Relaxed structures: Sr3Ti2SnO9

One point defect at a time was put into Sr3Ti2SnO9: O vacancy (next to 2 Ti); Sr vacancy (site 2 of 2). The perfect cell has 30 atoms. Its lattice was held, and the atoms relaxed.

A neutral O vacancy (next to 2 Ti) in Sr3Ti2SnO9 (P-3m1), 30-atom cell, spin-polarized, relaxed in r2SCAN:
{"group": "C2/m", "cell": {"a": 9.692, "b": 5.595, "c": 13.726, "beta": 90.0}, "sites": [["O", "2d", 0, 0.5, 0.5], ["O", "4e", 0.25, 0.25, 0], ["O", "4f", 0.25, 0.25, 0.5], ["O", "4i", 0.1786, 0, 0.3238], ["O", "4i", 0.1866, 0, 0.8238], ["O", "8j", 0.0618, 0.2563, 0.1505], ["O", "8j", 0.0765, 0.2538, 0.6622], ["Sn", "4i", 0, 0, 0.7515], ["Sr", "2a", 0, 0, 0], ["Sr", "2c", 0, 0, 0.5], ["Sr", "4i", 0.167, 0.5, 0.8297], ["Sr", "4i", 0.1675, 0.5, 0.3427], ["Ti", "4i", 0.163, 0.5, 0.5812], ["Ti", "4i", 0.1718, 0.5, 0.0852]]}

A neutral O vacancy (next to 2 Ti) in Sr3Ti2SnO9 (P-3m1), 30-atom cell, spin-polarized, relaxed in PBEsol (doubtful):
{"group": "C2/m", "cell": {"a": 9.663, "b": 5.579, "c": 13.691, "beta": 90.0}, "sites": [["O", "2d", 0, 0.5, 0.5], ["O", "4e", 0.25, 0.25, 0], ["O", "4f", 0.25, 0.25, 0.5], ["O", "4i", 0.1819, 0, 0.3224], ["O", "4i", 0.1911, 0, 0.821], ["O", "8j", 0.057, 0.2576, 0.1471], ["O", "8j", 0.0734, 0.2543, 0.6606], ["Sn", "4i", 0.0004, 0, 0.2481], ["Sr", "2a", 0, 0, 0], ["Sr", "2c", 0, 0, 0.5], ["Sr", "4i", 0.1666, 0.5, 0.8321], ["Sr", "4i", 0.1681, 0.5, 0.3447], ["Ti", "4i", 0.1624, 0.5, 0.5817], ["Ti", "4i", 0.1704, 0.5, 0.0854]]}

A neutral Sr vacancy (site 2 of 2) in Sr3Ti2SnO9 (P-3m1), 30-atom cell, spin-polarized, relaxed in r2SCAN:
29
Lattice="5.5955 0 0 -2.7977 4.8458 0 0 0 13.7258" pbc="T T T"
Ti 0 3.231 1.231
O 0.001 1.599 2.176
O -1.411 4.045 2.178
O 1.413 4.045 2.176
Sr 2.798 1.615 2.343
Sn 0 0 3.459
O 1.432 0.827 4.632
O 4.163 0.827 4.63
O 2.797 3.192 4.632
Ti 2.797 1.615 5.681
Sr 0 0 6.79
O 2.798 0.037 6.923
O 1.431 2.404 6.924
O 4.165 2.404 6.923
Ti 0 3.231 7.884
Sr 2.798 1.615 9.14
O -0.001 1.657 9.112
O -1.364 4.018 9.11
O 1.362 4.018 9.112
Sn 0 0 10.281
O 1.43 0.824 11.469
O 4.168 0.824 11.472
Sr 0 3.231 11.476
O 2.799 3.196 11.469
Ti 2.798 1.615 12.649
Sr 0 0 13.723
O 2.797 0.002 13.711
O 1.399 2.423 13.709
O 4.195 2.423 13.711

A neutral Sr vacancy (site 2 of 2) in Sr3Ti2SnO9 (P-3m1), 30-atom cell, spin-polarized, relaxed in PBEsol (doubtful):
29
Lattice="5.5791 0 0 -2.7896 4.8317 0 0 0 13.6909" pbc="T T T"
Sr 0 0 0.007
Ti 0 3.221 1.216
O 0.001 1.594 2.159
O -1.408 4.034 2.161
O 1.409 4.034 2.159
Sr 2.79 1.611 2.349
Sn 0 0 3.455
O 1.43 0.826 4.627
O 4.149 0.826 4.626
O 2.789 3.181 4.627
Ti 2.79 1.61 5.662
Sr 0 0 6.759
O 2.79 0.041 6.916
O 1.43 2.395 6.916
O 4.149 2.395 6.916
Ti 0 3.221 7.841
Sr 2.79 1.611 9.085
O 0 1.661 9.094
O -1.352 4.002 9.093
O 1.351 4.002 9.094
Sn 0 0 10.254
O 1.427 0.823 11.449
Sr 0 3.221 11.44
O 2.79 3.184 11.449
O 4.153 0.823 11.451
Ti 2.789 1.611 12.623
O -1.394 2.417 13.674
O 1.392 2.417 13.672
O -0.001 4.83 13.674
